Computed properties of Sr3Al3Si2SbO14 (P321)

Sr3Al3Si2SbO14 was modelled from Sr3Al3Si2NbO14 (P321) by replacing Nb by Sb.

Structure relaxed by r2SCAN in the program VASP. Also run on that structure: the hybrid HSE06 (VASP). Relaxed separately: PBEsol (VASP).

Computing times, on virtual CPUs of a shared Intel Xeon server
Method | k-points | One run
r2SCAN (VASP) | 3×3×4 | 3.4 min on 2 CPUs
PBEsol (VASP) | 3×3×4 | 3 min on 1 CPU
TASK (VASP) | 3×3×4 | 5.4 min on 1 CPU
mBJ (VASP) | 3×3×4 | 9.3 min on 1 CPU
DD-r2SCANH (VASP) | 2×2×2 | 3.6 min on 8 CPUs
HSE06 (VASP) | 2×2×3 | 4.8 min on 12 CPUs
HSE06+BSE (VASP) | 3×3×4 | 15 min on 16 CPUs
One run is the wall time to compute the 23-atom cell from scratch, at fixed geometry with those k-points, plus any analysis of its bands, orbitals and charges, which differs between methods. One run of DD-r2SCANH (VASP) leaves out the run for its permittivity. Semilocal runs correct the energies, forces and stresses of HSE06 (VASP) for a coarse k-mesh, and a single run's time leaves them out. The time of a method with +BSE in its name includes its semilocal bands and screening, but not the run whose gap it borrows.

Spin-orbit coupling is left out of the properties listed below, though the crystal holds Sb. The HSE06 k-mesh is coarse, which can put its gap about 0.05 eV off.

Trigonal, P321 (No. 150), with a = 8.218 Å, c = 5.020 Å
O 2d (2/3, 1/3, 0.207), 6g (0.2229, 0.1015, 0.235), 6g (0.3029, 0.4694, 0.346)
Al 3f (0, 0.7454, 1/2)
Si 2d (1/3, 2/3, 0.474)
Sr 3e (0, 0.4299, 0)
Sb 1a (0, 0, 0)

Sr has 8 O at 2.53 to 2.92 Å; Al has 4 O at 1.76 to 1.78 Å; Si has 4 O at 1.60 to 1.64 Å.

At 0 K, PBEsol finds no imaginary vibration at the zone centre.

Band gap (eV): r2SCAN gives 4.86, HSE06 gives 5.99, PBEsol gives 4.06
Formation energy (eV/atom): r2SCAN gives −3.150, PBEsol gives −2.942
Volume per atom (Å³): r2SCAN gives 12.76, PBEsol gives 12.71
Mean static permittivity: PBEsol gives 11.4
Bulk modulus (GPa): r2SCAN gives 115, PBEsol gives 109
Harmonic-mean electron mass (m_e): r2SCAN gives 0.491, HSE06 gives 0.471, PBEsol gives 0.483

In r2SCAN the gap is indirect; the valence edge is mainly O p. TASK in the program VASP disagrees on the harmonic-mean electron mass, giving 0.782 m_e. mBJ in the program VASP disagrees on the harmonic-mean electron mass, giving 0.727 m_e. Excitons were added by the Bethe-Salpeter equation (HSE06+BSE, in VASP), on r2SCAN bands moved rigidly to the gap of HSE06. In tests, such excitons' binding energies lay 10 to 90% above those of published calculations. The ions are held still. In a polar crystal their screening weakens the real binding, at times severalfold if it is well under 1 eV. The equation's k-mesh and limited bands can put its refractive index 5% off, or 10% near the absorption edge. HSE06's gap is often 1 to 3 eV too narrow in a wide-gap crystal, and about 1 eV in a thin film, which puts the excitons too low by as much, and an index up to 15% too high. In HSE06+BSE, the lowest direct exciton's binding energy is 1.29 eV, the lowest bright exciton's energy is 4.77 eV and the mean refractive index at 589 nm is 1.75. The binding energy counts from the smallest direct gap, and that exciton is bright.